BaSrAl8 (P4/nmm)

This crystal was built from BaAl4 (I4/mmm) by making a 2 + 2 superlattice of Ba and Sr (001) planes.

Structure relaxed by PBEsol in the program GPAW. Relaxed separately: the machine-learned potential PET-OMAD-S.

Computing times, on virtual CPUs of a shared server
Method | k-points | One run
PBEsol (GPAW) | 7×7×2 | 2.4 min on 4 CPUs
PET-OMAD-S | n/a | under 1 s on 1 CPU
One run is the wall time to compute the 20-atom cell from scratch, at fixed geometry with those k-points, plus any analysis of its bands, orbitals and charges, which differs between methods.

The density of states is a broadened average over interpolated bands, and can be 20% or more from the value at the Fermi level itself.

{"space_group": "P4/nmm (No. 129, origin choice 1)", "abc_angstrom": [4.465, 4.465, 22.483], "angles": [90, 90, 90], "sites": [["Al", "2b", 0, 0, 0.5], ["Al", "2a", 0, 0, 0], ["Al", "4f", 0, 0, 0.2524], ["Al", "2c", 0.5, 0, 0.434], ["Al", "2c", 0, 0.5, 0.0666], ["Al", "2c", 0.5, 0, 0.3183], ["Al", "2c", 0, 0.5, 0.1856], ["Sr", "2c", 0, 0.5, 0.3764], ["Ba", "2c", 0.5, 0, 0.1265]]}

Property | Method and value
Formation energy (eV/atom) | PBEsol gives −0.231, PET-OMAD-S gives −0.213
Volume per atom (Å³) | PBEsol gives 22.41, PET-OMAD-S gives 22.34
Bulk modulus (GPa) | PET-OMAD-S gives 51
Density of states within 0.4 eV of E_F (states/eV per atom) | PBEsol gives 0.27

It has no band gap in PBEsol.

At 0 K, PET-OMAD-S finds no imaginary vibration in a supercell of 80 atoms.